Relaxed structures: Ca2AuBi

In Ca2AuBi, every Bi atom was replaced by P, As or Sb. Each began in the structure of Ca2AuBi, and the atoms and the lattice relaxed within its symmetry.

Ca2AuBi (Fm-3m), relaxed in LDA (GPAW):
{"group": "Fm-3m", "cell": {"a": 7.386}, "sites": [["Au", "4a", 0, 0, 0], ["Bi", "4b", 0, 0, 0.5], ["Ca", "8c", 0.25, 0.25, 0.25]]}

Ca2AuBi (Fm-3m), relaxed in MS2 (GPAW):
{"group": "Fm-3m", "cell": {"a": 7.55}, "sites": [["Au", "4a", 0, 0, 0], ["Bi", "4b", 0, 0, 0.5], ["Ca", "8c", 0.25, 0.25, 0.25]]}

Ca2AuP (Fm-3m), relaxed in MS2 (GPAW):
{"group": "Fm-3m", "cell": {"a": 7.129}, "sites": [["Au", "4a", 0, 0, 0], ["Ca", "8c", 0.25, 0.25, 0.25], ["P", "4b", 0, 0, 0.5]]}

Ca2AuAs (Fm-3m), relaxed in MS2 (GPAW):
{"group": "Fm-3m", "cell": {"a": 7.222}, "sites": [["As", "4b", 0, 0, 0.5], ["Au", "4a", 0, 0, 0], ["Ca", "8c", 0.25, 0.25, 0.25]]}

Ca2AuSb (Fm-3m), relaxed in MS2 (GPAW):
{"group": "Fm-3m", "cell": {"a": 7.466}, "sites": [["Au", "4a", 0, 0, 0], ["Ca", "8c", 0.25, 0.25, 0.25], ["Sb", "4b", 0, 0, 0.5]]}

Ca2AuSb (Fm-3m), held on the lattice of Ca2AuBi, relaxed in r2SCAN (VASP):
{"group": "Fm-3m", "cell": {"a": 7.585}, "sites": [["Au", "4a", 0, 0, 0], ["Ca", "8c", 0.25, 0.25, 0.25], ["Sb", "4b", 0, 0, 0.5]]}

Ca2AuSb (Fm-3m), held on the lattice of Ca2AuBi, relaxed in PBEsol (VASP):
{"group": "Fm-3m", "cell": {"a": 7.49}, "sites": [["Au", "4a", 0, 0, 0], ["Ca", "8c", 0.25, 0.25, 0.25], ["Sb", "4b", 0, 0, 0.5]]}

Ca2AuSb (Fm-3m), held on the lattice of Ca2AuBi, relaxed in LDA (GPAW):
{"group": "Fm-3m", "cell": {"a": 7.386}, "sites": [["Au", "4a", 0, 0, 0], ["Ca", "8c", 0.25, 0.25, 0.25], ["Sb", "4b", 0, 0, 0.5]]}

Ca2AuSb (Fm-3m), held on the lattice of Ca2AuBi, relaxed in MS2 (GPAW):
{"group": "Fm-3m", "cell": {"a": 7.55}, "sites": [["Au", "4a", 0, 0, 0], ["Ca", "8c", 0.25, 0.25, 0.25], ["Sb", "4b", 0, 0, 0.5]]}
